Relaxed structures: PtNi7Ge4

In PtNi7Ge4, every Pt atom was replaced by Ru, Pd or Ir. Each began in the structure of PtNi7Ge4, and the atoms and the lattice relaxed within its symmetry.

PtNi7Ge4 (P-3m1), unstable to distortion according to a learned potential, relaxed in PBEsol:
{"group": "P-3m1", "cell": {"a": 3.998, "c": 10.28}, "sites": [["Ge", "2d", "1/3", "2/3", 0.1386], ["Ge", "2d", "1/3", "2/3", 0.6222], ["Ni", "1b", 0, 0, 0.5], ["Ni", "2c", 0, 0, 0.2579], ["Ni", "2d", "1/3", "2/3", 0.3801], ["Ni", "2d", "1/3", "2/3", 0.8629], ["Pt", "1a", 0, 0, 0]]}

PtNi7Ge4 (P-3m1), unstable to distortion according to a learned potential, relaxed in r2SCAN+rVV10:
{"group": "P-3m1", "cell": {"a": 3.992, "c": 10.298}, "sites": [["Ge", "2d", "1/3", "2/3", 0.1393], ["Ge", "2d", "1/3", "2/3", 0.6219], ["Ni", "1b", 0, 0, 0.5], ["Ni", "2c", 0, 0, 0.2582], ["Ni", "2d", "1/3", "2/3", 0.3802], ["Ni", "2d", "1/3", "2/3", 0.8614], ["Pt", "1a", 0, 0, 0]]}

PtNi7Ge4 (P-3m1), unstable to distortion according to a learned potential, relaxed in HSE06:
{"group": "P-3m1", "cell": {"a": 3.991, "c": 10.347}, "sites": [["Ge", "2d", "1/3", "2/3", 0.1391], ["Ge", "2d", "1/3", "2/3", 0.6212], ["Ni", "1b", 0, 0, 0.5], ["Ni", "2c", 0, 0, 0.2577], ["Ni", "2d", "1/3", "2/3", 0.3798], ["Ni", "2d", "1/3", "2/3", 0.8614], ["Pt", "1a", 0, 0, 0]]}

RuNi7Ge4 (P-3m1), unstable to distortion according to a learned potential, relaxed in PBEsol:
{"group": "P-3m1", "cell": {"a": 3.981, "c": 10.218}, "sites": [["Ge", "2d", "1/3", "2/3", 0.1219], ["Ge", "2d", "1/3", "2/3", 0.6218], ["Ni", "1b", 0, 0, 0.5], ["Ni", "2c", 0, 0, 0.2578], ["Ni", "2d", "1/3", "2/3", 0.3775], ["Ni", "2d", "1/3", "2/3", 0.8584], ["Ru", "1a", 0, 0, 0]]}

RuNi7Ge4 (P-3m1), unstable to distortion according to a learned potential, relaxed in r2SCAN+rVV10:
{"group": "P-3m1", "cell": {"a": 3.977, "c": 10.221}, "sites": [["Ge", "2d", "1/3", "2/3", 0.1223], ["Ge", "2d", "1/3", "2/3", 0.6216], ["Ni", "1b", 0, 0, 0.5], ["Ni", "2c", 0, 0, 0.258], ["Ni", "2d", "1/3", "2/3", 0.3777], ["Ni", "2d", "1/3", "2/3", 0.8577], ["Ru", "1a", 0, 0, 0]]}

RuNi7Ge4 (P-3m1), unstable to distortion according to a learned potential, relaxed in HSE06:
{"group": "P-3m1", "cell": {"a": 3.976, "c": 10.259}, "sites": [["Ge", "2d", "1/3", "2/3", 0.1204], ["Ge", "2d", "1/3", "2/3", 0.6223], ["Ni", "1b", 0, 0, 0.5], ["Ni", "2c", 0, 0, 0.2579], ["Ni", "2d", "1/3", "2/3", 0.3783], ["Ni", "2d", "1/3", "2/3", 0.8584], ["Ru", "1a", 0, 0, 0]]}

PdNi7Ge4 (P-3m1), unstable to distortion according to a learned potential, relaxed in r2SCAN+rVV10:
{"group": "P-3m1", "cell": {"a": 3.988, "c": 10.302}, "sites": [["Ge", "2d", "1/3", "2/3", 0.1382], ["Ge", "2d", "1/3", "2/3", 0.6229], ["Ni", "1b", 0, 0, 0.5], ["Ni", "2c", 0, 0, 0.2583], ["Ni", "2d", "1/3", "2/3", 0.3811], ["Ni", "2d", "1/3", "2/3", 0.8605], ["Pd", "1a", 0, 0, 0]]}

PdNi7Ge4 (P-3m1), unstable to distortion according to a learned potential, relaxed in HSE06:
{"group": "P-3m1", "cell": {"a": 3.984, "c": 10.384}, "sites": [["Ge", "2d", "1/3", "2/3", 0.1388], ["Ge", "2d", "1/3", "2/3", 0.6219], ["Ni", "1b", 0, 0, 0.5], ["Ni", "2c", 0, 0, 0.2581], ["Ni", "2d", "1/3", "2/3", 0.381], ["Ni", "2d", "1/3", "2/3", 0.8583], ["Pd", "1a", 0, 0, 0]]}

IrNi7Ge4 (P-3m1), unstable to distortion according to a learned potential, relaxed in PBEsol:
{"group": "P-3m1", "cell": {"a": 3.993, "c": 10.203}, "sites": [["Ge", "2d", "1/3", "2/3", 0.1271], ["Ge", "2d", "1/3", "2/3", 0.621], ["Ir", "1a", 0, 0, 0], ["Ni", "1b", 0, 0, 0.5], ["Ni", "2c", 0, 0, 0.2578], ["Ni", "2d", "1/3", "2/3", 0.3764], ["Ni", "2d", "1/3", "2/3", 0.8605]]}

IrNi7Ge4 (P-3m1), unstable to distortion according to a learned potential, relaxed in r2SCAN+rVV10:
{"group": "P-3m1", "cell": {"a": 3.989, "c": 10.205}, "sites": [["Ge", "2d", "1/3", "2/3", 0.1274], ["Ge", "2d", "1/3", "2/3", 0.6207], ["Ir", "1a", 0, 0, 0], ["Ni", "1b", 0, 0, 0.5], ["Ni", "2c", 0, 0, 0.2581], ["Ni", "2d", "1/3", "2/3", 0.3763], ["Ni", "2d", "1/3", "2/3", 0.8596]]}

IrNi7Ge4 (P-3m1), unstable to distortion according to a learned potential, relaxed in HSE06:
{"group": "P-3m1", "cell": {"a": 3.991, "c": 10.228}, "sites": [["Ge", "2d", "1/3", "2/3", 0.1263], ["Ge", "2d", "1/3", "2/3", 0.62], ["Ir", "1a", 0, 0, 0], ["Ni", "1b", 0, 0, 0.5], ["Ni", "2c", 0, 0, 0.2576], ["Ni", "2d", "1/3", "2/3", 0.3751], ["Ni", "2d", "1/3", "2/3", 0.8603]]}
